Relaxed structures: Ge2SbGaTe5

Biaxial strain was applied to Ge2SbGaTe5 in the (0001) plane. Positive strain is tensile. Indices refer to the conventional cell of the ordered crystal (P3m1). The atoms and the rest of the lattice relaxed, so that the only stress is the imposed one.

Ge2SbGaTe5 (P3m1), -1.6% biaxial strain in the (0001) plane, relaxed in rev-vdW-DF2 (VASP):
{"group": "P3m1", "cell": {"a": 4.127, "c": 17.061}, "sites": [["Ga", "1a", 0, 0, 0.3235], ["Ge", "1b", "1/3", "2/3", 0.9018], ["Ge", "1c", "2/3", "1/3", 0.1106], ["Sb", "1a", 0, 0, 0.6764], ["Te", "1a", 0, 0, 0.0042], ["Te", "1b", "1/3", "2/3", 0.2087], ["Te", "1b", "1/3", "2/3", 0.5705], ["Te", "1c", "2/3", "1/3", 0.4053], ["Te", "1c", "2/3", "1/3", 0.7989]]}

Ge2SbGaTe5 (P3m1), -0.8% biaxial strain in the (0001) plane, relaxed in rev-vdW-DF2 (VASP):
{"group": "P3m1", "cell": {"a": 4.161, "c": 16.92}, "sites": [["Ga", "1a", 0, 0, 0.3237], ["Ge", "1b", "1/3", "2/3", 0.9016], ["Ge", "1c", "2/3", "1/3", 0.1105], ["Sb", "1a", 0, 0, 0.676], ["Te", "1a", 0, 0, 0.0044], ["Te", "1b", "1/3", "2/3", 0.2091], ["Te", "1b", "1/3", "2/3", 0.5702], ["Te", "1c", "2/3", "1/3", 0.4055], ["Te", "1c", "2/3", "1/3", 0.799]]}

Ge2SbGaTe5 (P3m1), +0.8% biaxial strain in the (0001) plane, relaxed in rev-vdW-DF2 (VASP):
{"group": "P3m1", "cell": {"a": 4.228, "c": 16.615}, "sites": [["Ga", "1a", 0, 0, 0.3243], ["Ge", "1b", "1/3", "2/3", 0.9013], ["Ge", "1c", "2/3", "1/3", 0.1106], ["Sb", "1a", 0, 0, 0.6751], ["Te", "1a", 0, 0, 0.0048], ["Te", "1b", "1/3", "2/3", 0.2095], ["Te", "1b", "1/3", "2/3", 0.5692], ["Te", "1c", "2/3", "1/3", 0.4062], ["Te", "1c", "2/3", "1/3", 0.799]]}

Ge2SbGaTe5 (P3m1), +1.6% biaxial strain in the (0001) plane, relaxed in rev-vdW-DF2 (VASP):
{"group": "P3m1", "cell": {"a": 4.262, "c": 16.452}, "sites": [["Ga", "1a", 0, 0, 0.3245], ["Ge", "1b", "1/3", "2/3", 0.9013], ["Ge", "1c", "2/3", "1/3", 0.1106], ["Sb", "1a", 0, 0, 0.6745], ["Te", "1a", 0, 0, 0.0051], ["Te", "1b", "1/3", "2/3", 0.2097], ["Te", "1b", "1/3", "2/3", 0.5686], ["Te", "1c", "2/3", "1/3", 0.4065], ["Te", "1c", "2/3", "1/3", 0.7991]]}

Ge2SbGaTe5 (P3m1), +1.6% biaxial strain in the (0001) plane, other dimensions held, relaxed in rev-vdW-DF2 (VASP):
{"group": "P3m1", "cell": {"a": 4.262, "c": 16.767}, "sites": [["Ga", "1a", 0, 0, 0.3234], ["Ge", "1b", "1/3", "2/3", 0.9018], ["Ge", "1c", "2/3", "1/3", 0.1099], ["Sb", "1a", 0, 0, 0.6771], ["Te", "1a", 0, 0, 0.0041], ["Te", "1b", "1/3", "2/3", 0.2075], ["Te", "1b", "1/3", "2/3", 0.5727], ["Te", "1c", "2/3", "1/3", 0.4036], ["Te", "1c", "2/3", "1/3", 0.7997]]}
